Relaxed structures: Ga3Al2As2Sb3

Films of Ga3Al2As2Sb3 with (11-20) faces were cut to different thicknesses. Each has the bulk's composition, and bare surfaces. Indices refer to the conventional cell of the ordered crystal (R3m). The in-plane lattice was held at the bulk's, and all atoms relaxed.

The (11-20) surface of Ga3Al2As2Sb3 (R3m), 4.3 Å film, relaxed in PBE (VASP):
20
Lattice="17.5615 0 0 -1.0329 7.304 0 0 0 15.1295" pbc="T T F"
Sb 9.203 2.853 6.104
Sb 1.844 4.069 6.103
Sb 4.999 7.127 6.098
As 16.316 1.17 6.44
As 12.293 5.718 6.43
Ga 6.888 2.096 7.238
Ga 2.685 6.36 7.22
Al -0.461 3.351 7.279
Ga 10.092 5.058 7.326
Al 14.135 0.545 7.362
Ga 10.609 1.406 7.803
Al 13.619 4.197 7.767
Ga 3.202 2.708 7.909
Ga 6.371 5.748 7.892
Al -0.977 7.003 7.851
As 12.809 2.066 8.7
As 15.799 4.822 8.69
Sb 2.36 0.417 9.026
Sb 5.516 3.475 9.032
Sb 8.686 6.505 9.026

The (11-20) surface of Ga3Al2As2Sb3 (R3m), 6.4 Å film, relaxed in PBE (VASP):
30
Lattice="17.5615 0 0 -1.0329 7.304 0 0 0 17.2589" pbc="T T F"
Sb 1.933 3.903 6.133
Sb 5.19 6.893 6.133
Sb 9.481 2.555 6.157
As 16.42 1.075 6.41
As 12.544 5.525 6.422
Ga 6.927 2.07 6.832
Ga 2.651 6.381 6.808
Ga 10.181 5.015 6.899
Al 17.01 3.399 7.007
Al 14.125 0.544 7.066
Al 17.176 0.137 8.629
Sb 2.312 0.479 8.629
Ga 10.334 1.754 8.629
As 12.86 2.028 8.629
Ga 2.775 3.145 8.629
Sb 5.5 3.469 8.629
Al 13.311 4.567 8.629
As 15.812 4.875 8.629
Ga 5.991 6.133 8.629
Sb 8.705 6.426 8.629
Al 14.125 0.544 10.193
Al 17.01 3.399 10.252
Ga 6.927 2.07 10.427
Ga 10.181 5.015 10.36
Ga 2.651 6.381 10.451
As 16.42 1.075 10.849
As 12.544 5.525 10.837
Sb 9.481 2.555 11.102
Sb 1.933 3.903 11.125
Sb 5.19 6.893 11.126

The (11-20) surface of Ga3Al2As2Sb3 (R3m), 8.5 Å film, relaxed in PBE (VASP):
40
Lattice="17.5615 0 0 -1.0329 7.304 0 0 0 19.3884" pbc="T T F"
Sb 1.887 3.912 6.05
Sb 5.185 6.885 6.031
Sb 9.511 2.559 6.053
As 16.422 1.077 6.481
As 12.546 5.544 6.468
Ga 7.006 1.995 6.865
Ga 2.699 6.312 6.876
Ga 10.211 4.951 6.99
Al 14.166 0.517 7.243
Al 17.059 3.367 7.158
Ga 2.919 3.028 8.394
Ga 6.086 6.017 8.434
Ga 10.388 1.66 8.454
Al 17.279 0.055 8.579
Sb 5.586 3.389 8.645
Al 13.335 4.511 8.591
Sb 2.4 0.411 8.702
As 12.878 1.998 8.723
As 15.826 4.833 8.722
Sb 8.756 6.366 8.691
As 16.343 1.181 10.666
Sb 9.272 2.714 10.698
Sb 1.883 4.063 10.686
As 12.362 5.65 10.665
Sb 5.07 7.041 10.743
Al 13.851 0.859 10.798
Al 16.763 3.707 10.809
Ga 9.872 5.312 10.934
Ga 6.602 2.365 10.955
Ga 2.402 6.68 10.994
Al 13.65 4.169 12.145
Al 16.542 7.019 12.23
Ga 10.728 1.299 12.398
Ga 3.216 2.66 12.512
Ga 6.49 5.647 12.523
As 13.062 1.892 12.92
As 15.905 4.729 12.908
Sb 2.403 0.26 13.339
Sb 8.994 6.211 13.335
Sb 5.702 3.233 13.357
